Relaxed structures: Fe7Co

In Fe7Co, one Fe atom in 28 (site 1 of 3) was replaced by Ni or Pt. All runs used one cell of 32 atoms, in which the atoms and the lattice relaxed.

Ni substituting for Fe (site 1 of 3) in Fe7Co (I4/mmm), 1 in 28, spin-polarized, relaxed in PBEsol:
{"group": "I4/mmm", "cell": {"a": 5.593, "c": 22.447}, "sites": [["Co", "4c", 0, 0.5, 0], ["Co", "4e", 0, 0, 0.2499], ["Fe", "2b", 0, 0, 0.5], ["Fe", "4d", 0, 0.5, 0.25], ["Fe", "4e", 0, 0, 0.1244], ["Fe", "4e", 0, 0, 0.3745], ["Fe", "8g", 0, 0.5, 0.1254], ["Fe", "16m", 0.2487, 0.2487, 0.4373], ["Fe", "16m", 0.2495, 0.2495, 0.1878], ["Ni", "2a", 0, 0, 0]]}

Pt substituting for Fe (site 1 of 3) in Fe7Co (I4/mmm), 1 in 28, spin-polarized, relaxed in PBEsol:
{"group": "I4/mmm", "cell": {"a": 5.623, "c": 22.6}, "sites": [["Co", "4c", 0, 0.5, 0], ["Co", "4e", 0, 0, 0.2499], ["Fe", "2b", 0, 0, 0.5], ["Fe", "4d", 0, 0.5, 0.25], ["Fe", "4e", 0, 0, 0.1254], ["Fe", "4e", 0, 0, 0.3727], ["Fe", "8g", 0, 0.5, 0.1267], ["Fe", "16m", 0.2433, 0.2433, 0.4352], ["Fe", "16m", 0.2491, 0.2491, 0.1885], ["Pt", "2a", 0, 0, 0]]}
